Ta2V3Ge (R-3m)

The starting structure is a calculated one from the Alexandria database (agm005839974).

Structure relaxed by r2SCAN in our DFT code. Relaxed separately: the hybrid HSE06 (our DFT code).

Computing times, on virtual CPUs of a shared AMD EPYC server
Method | k-points | One run
r2SCAN (our DFT code) | 10×10×10 | 65 s on 1 CPU
mBEEF (VASP) | 10×10×10 | not given
r2SCAN+SOC (our DFT code) | 10×10×10 | 68 s on 2 CPUs
HSE06 (our DFT code) | 8×8×8 | 41 s on 6 CPUs
PBEsol+DMFT (w2dynamics) | 10×10×10 | not given
One run is the wall time to compute the 6-atom cell from scratch, at fixed geometry with those k-points, plus any analysis of its bands, orbitals and charges, which differs between methods. DMFT's k-points and times are for primitive cells, which can have fewer atoms, and one run covers its bands and all the iterations of its loop.

The plasma energy is the unscreened one, from the bands' slopes on the Fermi surface, which was sampled on a fine grid of its own, and not on the k-mesh. It is not the plasmon's energy, which is shifted by transitions between bands. Among metals that have been measured, Drude fits to optical data mostly come within 10% of such values for simple and noble metals. They are up to about 40% lower for transition metals and their compounds, and lower still for strongly correlated ones. The mean over directions is a root mean square. Spin-orbit coupling can matter with Ta: in tests on metals with 5d elements, it lowered the plasma energy by 5% typically and 17% at most. The resistivity is only the part that phonons cause in a perfect, ordered crystal, by the Boltzmann equation with harmonic phonons and no thermal expansion. In tests, half of 74 compounds measured 1.1 to 2 times r2SCAN's value, or 1.2 to 2.1 times PBEsol's, in part from their defects. A quarter measured more, carbides often several times as much, and a few about a third less than was computed. Spin-orbit coupling is left out, and can matter with Ta: in tests with Ta, W, Re, Ir and Pt, leaving it out put the resistivity 4 to 36% low. With a mean free path under about 3 nm a real metal's resistivity begins to saturate. That is left out, and may be why PBEsol puts titanium's and vanadium's about 25% high. Vanadium's is 60% high in r2SCAN, which makes its coupling too strong. The mean over directions is the inverse of the mean conductivity, and is near a polycrystal's value. HSE06 tends to make a metal's bands too wide and its moments too large, so a GGA is often nearer to measurement.

Trigonal, R-3m (No. 166, hexagonal axes), with a = 4.958 Å, c = 12.640 Å
V 9d (0, 1/2, 1/2)
Ge 3a (0, 0, 0)
Ta 6c (0, 0, 0.3748)

At 0 K, r2SCAN finds no imaginary vibration in a supercell of 48 atoms.

Property | r2SCAN | HSE06
Formation energy (eV/atom) | −0.272 | −0.337
Volume per atom (Å³) | 14.95 | 14.90
Resistivity from phonons at 300 K (mean over directions), in μΩ cm | 72.7 | n/a
Drude plasma energy (mean over directions), in eV | 3.16 | n/a

It has no band gap in r2SCAN, and the states at the Fermi level are mainly V d and Ta d. It has none in HSE06 either. Dynamical mean-field theory (PBEsol+DMFT in w2dynamics; U = 4.9 eV and J = 0.64 eV on V d) describes the paramagnet at 600 K. Such results depend on U and J. The paramagnet is a Fermi liquid. It has a mass enhancement of 1.2 and no large unscreened d moment.